Relaxed structures: NiFe

The amount of Cu in NiFe was varied, by putting it in place of one Ni atom in cells of 32, 16 and 8 atoms. In each cell the atoms and the lattice relaxed.

Cu substituting for Ni in NiFe (P4/mmm), 6.25% Cu, spin-polarized, relaxed in PBEsol (VASP):
{"group": "I4/mmm", "cell": {"a": 9.87, "c": 7.096}, "sites": [["Cu", "2a", 0, 0, 0], ["Fe", "16k", 0.1249, 0.3751, 0.25], ["Fe", "16m", 0.1258, 0.1258, 0.2524], ["Ni", "2b", 0, 0, 0.5], ["Ni", "4c", 0, 0.5, 0], ["Ni", "8h", 0.2494, 0.2494, 0], ["Ni", "8i", 0, 0.2498, 0], ["Ni", "8j", 0, 0.2503, 0.5]]}

Cu substituting for Ni in NiFe (P4/mmm), 12.5% Cu, spin-polarized, relaxed in PBEsol (VASP):
{"group": "I4/mmm", "cell": {"a": 6.979, "c": 7.117}, "sites": [["Cu", "2a", 0, 0, 0], ["Fe", "16n", 0, 0.2514, 0.2516], ["Ni", "2b", 0, 0, 0.5], ["Ni", "4c", 0, 0.5, 0], ["Ni", "8h", 0.2499, 0.2499, 0]]}

Cu substituting for Ni in NiFe (P4/mmm), 25% Cu, spin-polarized, relaxed in PBEsol (VASP):
{"group": "I4/mmm", "cell": {"a": 4.936, "c": 7.159}, "sites": [["Cu", "2a", 0, 0, 0], ["Fe", "8f", 0.25, 0.25, 0.25], ["Ni", "2b", 0, 0, 0.5], ["Ni", "4c", 0, 0.5, 0]]}
